Relaxed structures: Pt6TiSi2

In Pt6TiSi2, one Si atom in 6 (site 1 of 2) was replaced by Zn, As or Sb. All runs used one cell of 27 atoms, in which the atoms and the lattice relaxed.

Pt6TiSi2 (P3), relaxed in PBEsol (VASP):
{"group": "P3", "cell": {"a": 6.691, "c": 3.418}, "sites": [["Pt", "3d", 0.0012, 0.3847, 0.5001], ["Pt", "3d", 0.0056, 0.7304, 0.0001], ["Si", "1a", 0, 0, 0.5001], ["Si", "1b", "1/3", "2/3", 0.9996], ["Ti", "1c", "2/3", "1/3", 0.9998]]}

Pt6TiSi2 (P3), relaxed in r2SCAN (VASP):
{"group": "P3", "cell": {"a": 6.68, "c": 3.491}, "sites": [["Pt", "3d", 0.001, 0.3845, 0.5002], ["Pt", "3d", 0.0068, 0.7321, 0.0002], ["Si", "1a", 0, 0, 0.5001], ["Si", "1b", "1/3", "2/3", 0.9991], ["Ti", "1c", "2/3", "1/3", 0.9995]]}

Zn substituting for Si (site 1 of 2) in Pt6TiSi2 (P3), 1 in 6, relaxed in PBEsol (VASP):
{"group": "R3", "cell": {"a": 11.736, "c": 9.999}, "sites": [["Pt", "9b", 0.0799, 0.574, 0.0003], ["Pt", "9b", 0.0866, 0.8497, 0.6629], ["Pt", "9b", 0.091, 0.8526, 0.006], ["Pt", "9b", 0.1974, 0.0747, 0.8376], ["Pt", "9b", 0.2015, 0.4535, 0.8363], ["Pt", "9b", 0.2027, 0.4619, 0.1603], ["Si", "3a", 0, 0, 0.0108], ["Si", "3a", 0, 0, 0.6517], ["Si", "9b", 0.0016, 0.6715, 0.8342], ["Ti", "9b", 0.0031, 0.3362, 0.3327], ["Zn", "3a", 0, 0, 0.3268]]}

As substituting for Si (site 1 of 2) in Pt6TiSi2 (P3), 1 in 6, relaxed in PBEsol (VASP):
{"group": "R3", "cell": {"a": 11.696, "c": 10.168}, "sites": [["As", "3a", 0, 0, 0.3326], ["Pt", "9b", 0.0875, 0.8421, 0.3341], ["Pt", "9b", 0.0877, 0.8515, 0.6638], ["Pt", "9b", 0.0894, 0.8521, 0.0029], ["Pt", "9b", 0.2008, 0.4528, 0.8307], ["Pt", "9b", 0.2012, 0.4558, 0.1674], ["Pt", "9b", 0.2032, 0.0782, 0.8352], ["Si", "3a", 0, 0, 0.6667], ["Si", "3a", 0, 0, 0.9978], ["Si", "9b", 0.0014, 0.6703, 0.8336], ["Ti", "9b", 0.0015, 0.3338, 0.3332]]}

Sb substituting for Si (site 1 of 2) in Pt6TiSi2 (P3), 1 in 6, relaxed in PBEsol (VASP):
{"group": "R3", "cell": {"a": 11.775, "c": 10.184}, "sites": [["Pt", "9b", 0.0775, 0.5777, 0.0017], ["Pt", "9b", 0.0868, 0.8546, 0.6626], ["Pt", "9b", 0.0899, 0.8559, 0.0076], ["Pt", "9b", 0.197, 0.4444, 0.8326], ["Pt", "9b", 0.1993, 0.4548, 0.1635], ["Pt", "9b", 0.2028, 0.0784, 0.8387], ["Sb", "3a", 0, 0, 0.3244], ["Si", "3a", 0, 0, 0.6647], ["Si", "3a", 0, 0, 0.9871], ["Si", "9b", 0.0023, 0.6743, 0.8354], ["Ti", "9b", 0.0024, 0.3348, 0.3325]]}

Sb substituting for Si (site 1 of 2) in Pt6TiSi2 (P3), 1 in 6, relaxed in r2SCAN (VASP):
{"group": "R3", "cell": {"a": 11.711, "c": 10.544}, "sites": [["Pt", "9b", 0.0774, 0.5816, 0.0032], ["Pt", "9b", 0.0859, 0.8562, 0.667], ["Pt", "9b", 0.0876, 0.8559, 0.0102], ["Pt", "9b", 0.1931, 0.4403, 0.8343], ["Pt", "9b", 0.2006, 0.4552, 0.166], ["Pt", "9b", 0.205, 0.4586, 0.509], ["Sb", "3a", 0, 0, 0.3139], ["Si", "3a", 0, 0, 0.639], ["Si", "3a", 0, 0, 0.9677], ["Si", "9b", 0.0014, 0.6741, 0.8377], ["Ti", "9b", 0, 0.3359, 0.9991]]}
